Trigonal Ti2Ru4PtAl3 from first principles

The starting structure is that of RuAl (Pm-3m), with 2/5 of the Al replaced by Ti and 1/5 of the Ru replaced by Pt in one ordered arrangement.

We optimised the atoms and lattice with plane-wave r2SCAN in VASP, keeping the symmetry. For comparison we relaxed it with PBE (Quantum ESPRESSO) and the machine-learned potential PET-OMat-S.

Computing times, on virtual CPUs of a shared server
Method | k-points | One run
r2SCAN (VASP) | 8×8×8 | not given
r2SCAN (GPAW) | 8×8×8 | 15 min on 8 CPUs
PBE (Quantum ESPRESSO) | 8×8×8 | not given
r2SCAN+rVV10 (VASP) | 8×8×8 | not given
PET-OMat-S | n/a | under 1 s on 1 CPU
One run is the wall time to compute the 10-atom cell from scratch, at fixed geometry with those k-points, plus any analysis of its bands, orbitals and charges, which differs between methods.

The density of states is a broadened average over interpolated bands, and can be 20% or more from the value at the Fermi level itself.

The crystal is trigonal (R3m). Its primitive cell in JSON:
{"lattice_angstrom": [[0.0, 3.7092, -2.1415], [0.0, 0.0, -4.283], [-8.7333, -1.2364, 2.1415]], "species": ["Al", "Al", "Al", "Ti", "Ti", "Ru", "Ru", "Ru", "Ru", "Pt"], "fractional": [[0.5999, 0.5999, 0.7997], [0.202, 0.202, 0.6059], [0.3982, 0.3982, 0.1947], [0.9972, 0.9972, 0.9917], [0.803, 0.803, 0.4089], [0.2998, 0.2998, 0.8995], [0.8993, 0.8993, 0.698], [0.4994, 0.4994, 0.4981], [0.7012, 0.7012, 0.1037], [0.1, 0.1, 0.2999]]}

Property | Method and value
Formation energy (eV/atom) | r2SCAN gives −0.957, PBE gives −0.844, PET-OMat-S gives −0.851
Volume per atom (Å³) | r2SCAN gives 13.87, PBE gives 14.11, PET-OMat-S gives 14.11
Bulk modulus (GPa) | PET-OMat-S gives 204
Density of states at E_F (states/eV per atom) | r2SCAN gives 0.33, PBE gives 0.35

It has no band gap in r2SCAN.

At 0 K, PET-OMat-S finds no imaginary vibration in a supercell of 40 atoms.